Relaxed structures: Sn3Ge5

One point defect at a time was put into Sn3Ge5: Sn vacancy (next to 3 Ge and 1 Sn); Sn vacancy (next to 4 Sn). The perfect cell has 32 atoms. Its lattice was held, and the atoms relaxed.

Sn3Ge5 (P3m1), relaxed in PBE (GPAW):
{"group": "P3m1", "cell": {"a": 4.289, "c": 14.279}, "sites": [["Ge", "1a", 0, 0, 0.4178], ["Ge", "1a", 0, 0, 0.5933], ["Ge", "1b", "1/3", "2/3", 0.6458], ["Ge", "1b", "1/3", "2/3", 0.8232], ["Ge", "1c", "2/3", "1/3", 0.3656], ["Sn", "1a", 0, 0, 0.0884], ["Sn", "1a", 0, 0, 0.8895], ["Sn", "1c", "2/3", "1/3", 0.1764]]}

A neutral Sn vacancy (next to 3 Ge and 1 Sn) in Sn3Ge5 (P3m1), 32-atom cell, relaxed in PBE (GPAW):
{"group": "P3m1", "cell": {"a": 8.578, "c": 14.279}, "sites": [["Ge", "1a", 0, 0, 0.4263], ["Ge", "1a", 0, 0, 0.6019], ["Ge", "1b", "1/3", "2/3", 0.6512], ["Ge", "1b", "1/3", "2/3", 0.8288], ["Ge", "1c", "2/3", "1/3", 0.3675], ["Ge", "3d", 0.001, 0.5005, 0.4197], ["Ge", "3d", 0.1642, 0.3285, 0.3661], ["Ge", "3d", 0.315, 0.1575, 0.834], ["Ge", "3d", 0.3317, 0.1658, 0.6543], ["Ge", "3d", 0.5002, 0.0003, 0.5985], ["Sn", "1a", 0, 0, 0.931], ["Sn", "1c", "2/3", "1/3", 0.1768], ["Sn", "3d", 0.0277, 0.5139, 0.0982], ["Sn", "3d", 0.1265, 0.2531, 0.1746], ["Sn", "3d", 0.5022, 0.0044, 0.8967]]}

A neutral Sn vacancy (next to 4 Sn) in Sn3Ge5 (P3m1), 32-atom cell, relaxed in PBE (GPAW):
{"group": "P3m1", "cell": {"a": 8.578, "c": 14.279}, "sites": [["Ge", "1a", 0, 0, 0.4199], ["Ge", "1a", 0, 0, 0.5955], ["Ge", "1b", "1/3", "2/3", 0.6448], ["Ge", "1b", "1/3", "2/3", 0.8224], ["Ge", "1c", "2/3", "1/3", 0.3611], ["Ge", "3d", 0.001, 0.5005, 0.4133], ["Ge", "3d", 0.1642, 0.3285, 0.3597], ["Ge", "3d", 0.315, 0.1575, 0.8276], ["Ge", "3d", 0.3317, 0.1658, 0.6479], ["Ge", "3d", 0.5002, 0.0003, 0.592], ["Sn", "1a", 0, 0, 0.9246], ["Sn", "1c", "2/3", "1/3", 0.1704], ["Sn", "3d", 0.0277, 0.5138, 0.0918], ["Sn", "3d", 0.1265, 0.2531, 0.1682], ["Sn", "3d", 0.5022, 0.0044, 0.8903]]}
